Relaxed structures: TiCu2Al

In TiCu2Al, every Ti atom was replaced by Nb or Ta. Each began in the structure of TiCu2Al, and the atoms and the lattice relaxed within its symmetry.

TiCu2Al (P63/mmc), relaxed in SOGGA (VASP):
{"group": "P6_3/mmc", "cell": {"a": 4.09, "c": 7.527}, "sites": [["Al", "2a", 0, 0, 0], ["Cu", "4f", "1/3", "2/3", 0.5888], ["Ti", "2c", "1/3", "2/3", 0.25]]}

NbCu2Al (P63/mmc), relaxed in PBEsol (VASP):
{"group": "P6_3/mmc", "cell": {"a": 4.079, "c": 7.783}, "sites": [["Al", "2a", 0, 0, 0], ["Cu", "4f", "1/3", "2/3", 0.5925], ["Nb", "2c", "1/3", "2/3", 0.25]]}

NbCu2Al (P63/mmc), relaxed in SOGGA (VASP):
{"group": "P6_3/mmc", "cell": {"a": 4.072, "c": 7.755}, "sites": [["Al", "2a", 0, 0, 0], ["Cu", "4f", "1/3", "2/3", 0.5923], ["Nb", "2c", "1/3", "2/3", 0.25]]}

TaCu2Al (P63/mmc), relaxed in PBEsol (VASP):
{"group": "P6_3/mmc", "cell": {"a": 4.073, "c": 7.765}, "sites": [["Al", "2a", 0, 0, 0], ["Cu", "4f", "1/3", "2/3", 0.5927], ["Ta", "2c", "1/3", "2/3", 0.25]]}

TaCu2Al (P63/mmc), relaxed in SOGGA (VASP):
{"group": "P6_3/mmc", "cell": {"a": 4.066, "c": 7.741}, "sites": [["Al", "2a", 0, 0, 0], ["Cu", "4f", "1/3", "2/3", 0.5924], ["Ta", "2c", "1/3", "2/3", 0.25]]}
